Relaxed structures: V5MoSi2

In V5MoSi2, one V atom in 20 (site 1 of 2) was replaced by Ti, Fe or Zr. All runs used one cell of 32 atoms, in which the atoms and the lattice relaxed.

V5MoSi2 (P-4m2), relaxed in r2SCAN:
{"group": "P-4m2", "cell": {"a": 4.702, "c": 4.731}, "sites": [["Mo", "1d", 0, 0, 0.5], ["Si", "2g", 0, 0.5, 0.7567], ["V", "1a", 0, 0, 0], ["V", "4k", 0.2524, 0.5, 0.2519]]}

V5MoSi2 (P-4m2), relaxed in PBEsol:
{"group": "P-4m2", "cell": {"a": 4.672, "c": 4.712}, "sites": [["Mo", "1d", 0, 0, 0.5], ["Si", "2g", 0, 0.5, 0.7568], ["V", "1a", 0, 0, 0], ["V", "4k", 0.2518, 0.5, 0.252]]}

V5MoSi2 (P-4m2), relaxed in r2SCAN+rVV10:
{"group": "P-4m2", "cell": {"a": 4.693, "c": 4.721}, "sites": [["Mo", "1d", 0, 0, 0.5], ["Si", "2g", 0, 0.5, 0.7568], ["V", "1a", 0, 0, 0], ["V", "4k", 0.2524, 0.5, 0.2519]]}

V5MoSi2 (P-4m2), relaxed in HSE06:
{"group": "P-4m2", "cell": {"a": 4.681, "c": 4.722}, "sites": [["Mo", "1d", 0, 0, 0.5], ["Si", "2g", 0, 0.5, 0.758], ["V", "1a", 0, 0, 0], ["V", "4k", 0.2513, 0.5, 0.2526]]}

Ti substituting for V (site 1 of 2) in V5MoSi2 (P-4m2), 1 in 20, relaxed in r2SCAN:
{"group": "I-4m2", "cell": {"a": 9.438, "c": 9.47}, "sites": [["Mo", "2c", 0, 0.5, 0.25], ["Mo", "2d", 0, 0.5, 0.75], ["Mo", "4e", 0, 0, 0.2525], ["Si", "8i", 0, 0.2503, 0.6219], ["Si", "8i", 0, 0.2524, 0.1227], ["Ti", "2a", 0, 0, 0], ["V", "2b", 0, 0, 0.5], ["V", "4f", 0, 0.5, 0.5009], ["V", "16j", 0.1261, 0.2501, 0.3744], ["V", "16j", 0.1277, 0.251, 0.8731]]}

Ti substituting for V (site 1 of 2) in V5MoSi2 (P-4m2), 1 in 20, relaxed in PBEsol:
{"group": "I-4m2", "cell": {"a": 9.37, "c": 9.443}, "sites": [["Mo", "2c", 0, 0.5, 0.25], ["Mo", "2d", 0, 0.5, 0.75], ["Mo", "4e", 0, 0, 0.2522], ["Si", "8i", 0, 0.2503, 0.6218], ["Si", "8i", 0, 0.2523, 0.1226], ["Ti", "2a", 0, 0, 0], ["V", "2b", 0, 0, 0.5], ["V", "4f", 0, 0.5, 0.5008], ["V", "16j", 0.1257, 0.2501, 0.3745], ["V", "16j", 0.1272, 0.2509, 0.8731]]}

Ti substituting for V (site 1 of 2) in V5MoSi2 (P-4m2), 1 in 20, relaxed in r2SCAN+rVV10:
{"group": "I-4m2", "cell": {"a": 9.417, "c": 9.455}, "sites": [["Mo", "2c", 0, 0.5, 0.25], ["Mo", "2d", 0, 0.5, 0.75], ["Mo", "4e", 0, 0, 0.2524], ["Si", "8i", 0, 0.2503, 0.6218], ["Si", "8i", 0, 0.2524, 0.1226], ["Ti", "2a", 0, 0, 0], ["V", "2b", 0, 0, 0.5], ["V", "4f", 0, 0.5, 0.5008], ["V", "16j", 0.126, 0.2501, 0.3745], ["V", "16j", 0.1276, 0.251, 0.8731]]}

Ti substituting for V (site 1 of 2) in V5MoSi2 (P-4m2), 1 in 20, relaxed in HSE06:
{"group": "I-4m2", "cell": {"a": 9.396, "c": 9.449}, "sites": [["Mo", "2c", 0, 0.5, 0.25], ["Mo", "2d", 0, 0.5, 0.75], ["Mo", "4e", 0, 0, 0.2532], ["Si", "8i", 0, 0.2508, 0.6213], ["Si", "8i", 0, 0.2529, 0.1219], ["Ti", "2a", 0, 0, 0], ["V", "2b", 0, 0, 0.5], ["V", "4f", 0, 0.5, 0.5005], ["V", "16j", 0.1253, 0.25, 0.374], ["V", "16j", 0.1273, 0.2514, 0.8729]]}

Fe substituting for V (site 1 of 2) in V5MoSi2 (P-4m2), 1 in 20, relaxed in r2SCAN:
{"group": "I-4m2", "cell": {"a": 9.357, "c": 9.464}, "sites": [["Fe", "2a", 0, 0, 0], ["Mo", "2c", 0, 0.5, 0.25], ["Mo", "2d", 0, 0.5, 0.75], ["Mo", "4e", 0, 0, 0.2484], ["Si", "8i", 0, 0.2496, 0.122], ["Si", "8i", 0, 0.2498, 0.6217], ["V", "2b", 0, 0, 0.5], ["V", "4f", 0, 0.5, 0.0011], ["V", "16j", 0.1246, 0.2494, 0.8748], ["V", "16j", 0.1265, 0.2496, 0.3736]]}

Fe substituting for V (site 1 of 2) in V5MoSi2 (P-4m2), 1 in 20, relaxed in PBEsol:
{"group": "I-4m2", "cell": {"a": 9.301, "c": 9.423}, "sites": [["Fe", "2a", 0, 0, 0], ["Mo", "2c", 0, 0.5, 0.25], ["Mo", "2d", 0, 0.5, 0.75], ["Mo", "4e", 0, 0, 0.2491], ["Si", "8i", 0, 0.2494, 0.122], ["Si", "8i", 0, 0.2501, 0.6215], ["V", "2b", 0, 0, 0.5], ["V", "4f", 0, 0.5, 0.0015], ["V", "16j", 0.1243, 0.2494, 0.875], ["V", "16j", 0.1264, 0.2496, 0.3735]]}

Fe substituting for V (site 1 of 2) in V5MoSi2 (P-4m2), 1 in 20, relaxed in r2SCAN+rVV10:
{"group": "I-4m2", "cell": {"a": 9.337, "c": 9.446}, "sites": [["Fe", "2a", 0, 0, 0], ["Mo", "2c", 0, 0.5, 0.25], ["Mo", "2d", 0, 0.5, 0.75], ["Mo", "4e", 0, 0, 0.2484], ["Si", "8i", 0, 0.2495, 0.1219], ["Si", "8i", 0, 0.2498, 0.6217], ["V", "2b", 0, 0, 0.5], ["V", "4f", 0, 0.5, 0.0012], ["V", "16j", 0.1246, 0.2494, 0.8749], ["V", "16j", 0.1265, 0.2496, 0.3736]]}

Fe substituting for V (site 1 of 2) in V5MoSi2 (P-4m2), 1 in 20, relaxed in HSE06:
{"group": "I-4m2", "cell": {"a": 9.313, "c": 9.434}, "sites": [["Fe", "2a", 0, 0, 0], ["Mo", "2c", 0, 0.5, 0.25], ["Mo", "2d", 0, 0.5, 0.75], ["Mo", "4e", 0, 0, 0.2468], ["Si", "8i", 0, 0.2494, 0.6215], ["Si", "8i", 0, 0.2503, 0.1219], ["V", "2b", 0, 0, 0.5], ["V", "4f", 0, 0.5, 0.0005], ["V", "16j", 0.1249, 0.2494, 0.8745], ["V", "16j", 0.1268, 0.2497, 0.3739]]}

Zr substituting for V (site 1 of 2) in V5MoSi2 (P-4m2), 1 in 20, relaxed in r2SCAN:
{"group": "I-4m2", "cell": {"a": 9.483, "c": 9.519}, "sites": [["Mo", "2c", 0, 0.5, 0.25], ["Mo", "2d", 0, 0.5, 0.75], ["Mo", "4e", 0, 0, 0.2558], ["Si", "8i", 0, 0.2505, 0.6219], ["Si", "8i", 0, 0.2576, 0.1243], ["V", "2b", 0, 0, 0.5], ["V", "4f", 0, 0.5, 0.5023], ["V", "16j", 0.1256, 0.2495, 0.3752], ["V", "16j", 0.1293, 0.2535, 0.8723], ["Zr", "2a", 0, 0, 0]]}

Zr substituting for V (site 1 of 2) in V5MoSi2 (P-4m2), 1 in 20, relaxed in PBEsol:
{"group": "I-4m2", "cell": {"a": 9.413, "c": 9.494}, "sites": [["Mo", "2c", 0, 0.5, 0.25], ["Mo", "2d", 0, 0.5, 0.75], ["Mo", "4e", 0, 0, 0.2558], ["Si", "8i", 0, 0.2505, 0.6218], ["Si", "8i", 0, 0.2573, 0.1244], ["V", "2b", 0, 0, 0.5], ["V", "4f", 0, 0.5, 0.502], ["V", "16j", 0.1252, 0.2496, 0.3755], ["V", "16j", 0.1287, 0.2534, 0.8722], ["Zr", "2a", 0, 0, 0]]}

Zr substituting for V (site 1 of 2) in V5MoSi2 (P-4m2), 1 in 20, relaxed in r2SCAN+rVV10:
{"group": "I-4m2", "cell": {"a": 9.462, "c": 9.502}, "sites": [["Mo", "2c", 0, 0.5, 0.25], ["Mo", "2d", 0, 0.5, 0.75], ["Mo", "4e", 0, 0, 0.2556], ["Si", "8i", 0, 0.2504, 0.6219], ["Si", "8i", 0, 0.2576, 0.1242], ["V", "2b", 0, 0, 0.5], ["V", "4f", 0, 0.5, 0.5022], ["V", "16j", 0.1255, 0.2495, 0.3753], ["V", "16j", 0.1291, 0.2535, 0.8724], ["Zr", "2a", 0, 0, 0]]}

Zr substituting for V (site 1 of 2) in V5MoSi2 (P-4m2), 1 in 20, relaxed in HSE06:
{"group": "I-4m2", "cell": {"a": 9.452, "c": 9.46}, "sites": [["Mo", "2c", 0, 0.5, 0.25], ["Mo", "2d", 0, 0.5, 0.75], ["Mo", "4e", 0, 0, 0.2547], ["Si", "8i", 0, 0.2507, 0.6215], ["Si", "8i", 0, 0.2584, 0.1237], ["V", "2b", 0, 0, 0.5], ["V", "4f", 0, 0.5, 0.5019], ["V", "16j", 0.1259, 0.2492, 0.3746], ["V", "16j", 0.1301, 0.2534, 0.8733], ["Zr", "2a", 0, 0, 0]]}
